Relaxed structures: YGe2NbO8

In YGe2NbO8, every Y atom was replaced by Sc, In or La. Each began in the structure of YGe2NbO8, and the atoms and the lattice relaxed within its symmetry.

YGe2NbO8 (I-4m2), relaxed in PBEsol (our DFT code):
{"group": "I-4m2", "cell": {"a": 6.771, "c": 6.213}, "sites": [["Ge", "2b", 0, 0, 0.5], ["Ge", "2d", 0, 0.5, 0.75], ["Nb", "2c", 0, 0.5, 0.25], ["O", "8i", 0, 0.1988, 0.3167], ["O", "8i", 0, 0.3241, 0.9566], ["Y", "2a", 0, 0, 0]]}

YGe2NbO8 (I-4m2), relaxed in LDA (VASP):
{"group": "I-4m2", "cell": {"a": 6.751, "c": 6.237}, "sites": [["Ge", "2b", 0, 0, 0.5], ["Ge", "2d", 0, 0.5, 0.75], ["Nb", "2c", 0, 0.5, 0.25], ["O", "8i", 0, 0.1982, 0.314], ["O", "8i", 0, 0.3231, 0.958], ["Y", "2a", 0, 0, 0]]}

ScGe2NbO8 (I-4m2), relaxed in r2SCAN (our DFT code):
{"group": "I-4m2", "cell": {"a": 6.576, "c": 6.217}, "sites": [["Ge", "2b", 0, 0, 0.5], ["Ge", "2d", 0, 0.5, 0.75], ["Nb", "2c", 0, 0.5, 0.25], ["O", "8i", 0, 0.1963, 0.3123], ["O", "8i", 0, 0.3157, 0.9515], ["Sc", "2a", 0, 0, 0]]}

ScGe2NbO8 (I-4m2), relaxed in LDA (VASP):
{"group": "I-4m2", "cell": {"a": 6.562, "c": 6.229}, "sites": [["Ge", "2b", 0, 0, 0.5], ["Ge", "2d", 0, 0.5, 0.75], ["Nb", "2c", 0, 0.5, 0.25], ["O", "8i", 0, 0.1946, 0.3061], ["O", "8i", 0, 0.3153, 0.956], ["Sc", "2a", 0, 0, 0]]}

InGe2NbO8 (I-4m2), relaxed in r2SCAN (our DFT code):
{"group": "I-4m2", "cell": {"a": 6.615, "c": 6.268}, "sites": [["Ge", "2b", 0, 0, 0.5], ["Ge", "2d", 0, 0.5, 0.75], ["In", "2a", 0, 0, 0], ["Nb", "2c", 0, 0.5, 0.25], ["O", "8i", 0, 0.1987, 0.3167], ["O", "8i", 0, 0.3187, 0.9527]]}

InGe2NbO8 (I-4m2), relaxed in LDA (VASP):
{"group": "I-4m2", "cell": {"a": 6.601, "c": 6.293}, "sites": [["Ge", "2b", 0, 0, 0.5], ["Ge", "2d", 0, 0.5, 0.75], ["In", "2a", 0, 0, 0], ["Nb", "2c", 0, 0.5, 0.25], ["O", "8i", 0, 0.1977, 0.3119], ["O", "8i", 0, 0.3184, 0.957]]}

LaGe2NbO8 (I-4m2), relaxed in r2SCAN (our DFT code):
{"group": "I-4m2", "cell": {"a": 7.001, "c": 6.234}, "sites": [["Ge", "2b", 0, 0, 0.5], ["Ge", "2d", 0, 0.5, 0.75], ["La", "2a", 0, 0, 0], ["Nb", "2c", 0, 0.5, 0.25], ["O", "8i", 0, 0.2029, 0.3303], ["O", "8i", 0, 0.3319, 0.9573]]}

LaGe2NbO8 (I-4m2), relaxed in PBEsol (our DFT code):
{"group": "I-4m2", "cell": {"a": 6.984, "c": 6.227}, "sites": [["Ge", "2b", 0, 0, 0.5], ["Ge", "2d", 0, 0.5, 0.75], ["La", "2a", 0, 0, 0], ["Nb", "2c", 0, 0.5, 0.25], ["O", "8i", 0, 0.2032, 0.3278], ["O", "8i", 0, 0.3313, 0.9594]]}

LaGe2NbO8 (I-4m2), relaxed in LDA (VASP):
{"group": "I-4m2", "cell": {"a": 6.957, "c": 6.254}, "sites": [["Ge", "2b", 0, 0, 0.5], ["Ge", "2d", 0, 0.5, 0.75], ["La", "2a", 0, 0, 0], ["Nb", "2c", 0, 0.5, 0.25], ["O", "8i", 0, 0.2034, 0.3257], ["O", "8i", 0, 0.3302, 0.9604]]}

ScGe2NbO8 (I-4m2), held on the lattice of YGe2NbO8, relaxed in r2SCAN (our DFT code):
{"group": "I-4m2", "cell": {"a": 6.779, "c": 6.218}, "sites": [["Ge", "2b", 0, 0, 0.5], ["Ge", "2d", 0, 0.5, 0.75], ["Nb", "2c", 0, 0.5, 0.25], ["O", "8i", 0, 0.1945, 0.3116], ["O", "8i", 0, 0.3193, 0.9538], ["Sc", "2a", 0, 0, 0]]}

ScGe2NbO8 (I-4m2), held on the lattice of YGe2NbO8, relaxed in PBEsol (our DFT code):
{"group": "I-4m2", "cell": {"a": 6.771, "c": 6.213}, "sites": [["Ge", "2b", 0, 0, 0.5], ["Ge", "2d", 0, 0.5, 0.75], ["Nb", "2c", 0, 0.5, 0.25], ["O", "8i", 0, 0.1941, 0.3087], ["O", "8i", 0, 0.3194, 0.9564], ["Sc", "2a", 0, 0, 0]]}

ScGe2NbO8 (I-4m2), held on the lattice of YGe2NbO8, relaxed in LDA (VASP):
{"group": "I-4m2", "cell": {"a": 6.751, "c": 6.237}, "sites": [["Ge", "2b", 0, 0, 0.5], ["Ge", "2d", 0, 0.5, 0.75], ["Nb", "2c", 0, 0.5, 0.25], ["O", "8i", 0, 0.1936, 0.306], ["O", "8i", 0, 0.3182, 0.9576], ["Sc", "2a", 0, 0, 0]]}
